Monoclinic Co2Cu3Fe3 from first principles

Co2Cu3Fe3 was modelled from Co2Pd3Ni3 (Pm; itself made from Ni by substitution) by replacing Pd by Cu, then replacing Ni by Fe.

How was it computed?
PBEsol: plane-wave DFT, gave the structure
HSE06: hybrid DFT, at the PBEsol geometry
PET-OMat-S: machine-learned potential, relaxed for itself

Computing times, on virtual CPUs of a shared AMD EPYC server
Method | k-points | One run
PBEsol | 9×12×8 | 3.8 min on 2 CPUs
r2SCAN | 9×12×8 | 1.8 min on 4 CPUs
HSE06 | 7×10×7 | 2.9 min on 16 CPUs
PET-OMat-S | n/a | under 1 s on 1 CPU
One run is the wall time to compute the 8-atom cell from scratch, at fixed geometry with those k-points, plus any analysis of its bands, orbitals and charges, which differs between methods.

HSE06 tends to make a metal's bands too wide and its moments too large, so a GGA is often nearer to measurement. The density of states is a broadened average over interpolated bands, and can be 20% or more from the value at the Fermi level itself. Bulk Co2Cu3Fe3 was computed with parallel spins. At its relaxed geometry under PBEsol, the lower of two antiparallel starts ends about 60 meV per magnetic atom higher, and no other order was tried.

Where are the atoms?
The crystal is monoclinic (Pm). Its primitive cell in extended XYZ format, in Å:
8
Lattice="5.014 0 0.0134 0 3.554 0 -2.4941 0 4.9467" pbc="T T T"
Co 2.513 0 4.928
Co 1.27 1.777 1.244
Fe 2.493 0 2.513
Fe 2.502 0 0.037
Fe 1.27 1.777 3.694
Cu -1.235 1.777 3.726
Cu 3.782 1.777 1.242
Cu -0.009 0 2.464

What is known of its stability?
At 0 K, PET-OMat-S finds no imaginary vibration in a supercell of 64 atoms. In PBEsol it is unstable against its elements.

What does the calculation predict?
Formation energy (eV/atom): PBEsol gives 0.120, PET-OMat-S gives 0.105
Spin moment per atom (μB): PBEsol gives 1.33, HSE06 gives 1.60
Volume per atom (Å³): PBEsol gives 11.03, PET-OMat-S gives 11.54
Bulk modulus (GPa): PET-OMat-S gives 160
Density of states at E_F (states/eV per atom): PBEsol gives 0.81, HSE06 gives 0.33

It has no band gap in PBEsol, and the states at the Fermi level are mainly Fe d and Co d. It has none in HSE06 either.